Orthorhombic IrRh2Fe3Cu2 from first principles

This crystal was built from IrRh2Ni5 (I4/mmm) by replacing 40% of the Ni by Co in an ordered pattern, then replacing Ni by Fe, then replacing Co by Cu.

How was it computed?
We optimised the atoms and lattice with plane-wave PBEsol in VASP, keeping the symmetry. We then ran r2SCAN (VASP) on the result. For comparison we relaxed it with the machine-learned potential MACE-MPA-0.

Computing times, on virtual CPUs of a shared Intel Xeon server
Method | k-points | One run
PBEsol (VASP) | 10×10×10 | not given
r2SCAN (VASP) | 10×10×10 | not given
MACE-MPA-0 | n/a | under 1 s on 1 CPU
PBEsol+DMFT (w2dynamics) | 8×8×8 | 10 min on 16 CPUs
One run is the wall time to compute the 8-atom cell from scratch, at fixed geometry with those k-points, plus any analysis of its bands, orbitals and charges, which differs between methods. DMFT's k-points and times are for primitive cells, which can have fewer atoms, and one run covers its bands and all the iterations of its loop.

Bulk IrRh2Fe3Cu2 was computed with parallel spins. At its relaxed geometry under PBEsol, one antiparallel start ends about 85 meV per magnetic atom higher, and no other order was tried.

Where are the atoms?
data_IrRh2Fe3Cu2
_symmetry_space_group_name_H-M 'Fmmm'
_symmetry_Int_Tables_number 69
_cell_length_a 6.981
_cell_length_b 7.547
_cell_length_c 7.557
_cell_angle_alpha 90
_cell_angle_beta 90
_cell_angle_gamma 90
loop_
_atom_site_label
_atom_site_fract_x
_atom_site_fract_y
_atom_site_fract_z
Fe1 0 0 0
Cu1 0.25 0 0.25
Fe2 0.25 0.25 0
Rh1 0 0.25 0.25
Ir1 0 0 0.5

What does the calculation predict?
Property | Method and value
Formation energy (eV/atom) | PBEsol gives 0.068, MACE-MPA-0 gives 0.045
Spin moment per atom (μB) | PBEsol gives 1.27, r2SCAN gives 1.46
Volume per atom (Å³) | PBEsol gives 12.44, MACE-MPA-0 gives 13.16
Bulk modulus (GPa) | MACE-MPA-0 gives 200

It has no band gap in PBEsol, and the states at the Fermi level are mainly Fe d and Rh d. Dynamical mean-field theory (PBEsol+DMFT in w2dynamics; U = 9.4 eV and J = 0.98 eV on Cu d; U = 6.6 eV and J = 0.82 eV on Fe d; U = 4.5 eV and J = 0.67 eV on Rh d) describes the paramagnet at 600 K. Such results depend on U and J. The paramagnet is a bad metal, in which d electrons of Fe scatter too strongly to form quasiparticles, so it has no mass enhancement. It has unscreened d moments of up to 2.6 μB.

What is known of its stability?
At 0 K, MACE-MPA-0 finds no imaginary vibration in a supercell of 64 atoms. In PBEsol it is unstable against its elements.